Relaxed structures: AlSb

Biaxial strain was applied to AlSb in the (0001) plane. Positive strain is tensile. The atoms and the rest of the lattice relaxed, so that the only stress is the imposed one.

AlSb (P63mc), -1.5% biaxial strain in the (0001) plane, relaxed in PBE+D3(BJ) (CP2K):
{"group": "P6_3mc", "cell": {"a": 4.279, "c": 7.211}, "sites": [["Al", "2b", "1/3", "2/3", 0.0024], ["Sb", "2b", "1/3", "2/3", 0.3727]]}

AlSb (P63mc), -0.75% biaxial strain in the (0001) plane, relaxed in PBEsol (VASP):
{"group": "P6_3mc", "cell": {"a": 4.317, "c": 7.185}, "sites": [["Al", "2b", "1/3", "2/3", 0.0014], ["Sb", "2b", "1/3", "2/3", 0.3737]]}

AlSb (P63mc), -0.75% biaxial strain in the (0001) plane, relaxed in PBE+D3(BJ) (CP2K):
{"group": "P6_3mc", "cell": {"a": 4.311, "c": 7.185}, "sites": [["Al", "2b", "1/3", "2/3", 0.0015], ["Sb", "2b", "1/3", "2/3", 0.3736]]}

AlSb (P63mc), +0.75% biaxial strain in the (0001) plane, relaxed in PBEsol (VASP):
{"group": "P6_3mc", "cell": {"a": 4.382, "c": 7.132}, "sites": [["Al", "2b", "1/3", "2/3", 0.9996], ["Sb", "2b", "1/3", "2/3", 0.3755]]}

AlSb (P63mc), +0.75% biaxial strain in the (0001) plane, relaxed in PBE+D3(BJ) (CP2K):
{"group": "P6_3mc", "cell": {"a": 4.376, "c": 7.137}, "sites": [["Al", "2b", "1/3", "2/3", 0.9999], ["Sb", "2b", "1/3", "2/3", 0.3752]]}

AlSb (P63mc), +1.5% biaxial strain in the (0001) plane, relaxed in PBEsol (VASP):
{"group": "P6_3mc", "cell": {"a": 4.415, "c": 7.107}, "sites": [["Al", "2b", "1/3", "2/3", 0.9988], ["Sb", "2b", "1/3", "2/3", 0.3763]]}

AlSb (P63mc), +1.5% biaxial strain in the (0001) plane, relaxed in PBE+D3(BJ) (CP2K):
{"group": "P6_3mc", "cell": {"a": 4.409, "c": 7.115}, "sites": [["Al", "2b", "1/3", "2/3", 0.9991], ["Sb", "2b", "1/3", "2/3", 0.376]]}

AlSb (P63mc), +1.5% biaxial strain in the (0001) plane, other dimensions held, relaxed in PBEsol (VASP):
{"group": "P6_3mc", "cell": {"a": 4.415, "c": 7.158}, "sites": [["Al", "2b", "1/3", "2/3", 0.9994], ["Sb", "2b", "1/3", "2/3", 0.3757]]}

AlSb (P63mc), +1.5% biaxial strain in the (0001) plane, other dimensions held, relaxed in PBE+D3(BJ) (CP2K):
{"group": "P6_3mc", "cell": {"a": 4.409, "c": 7.161}, "sites": [["Al", "2b", "1/3", "2/3", 0.9996], ["Sb", "2b", "1/3", "2/3", 0.3755]]}
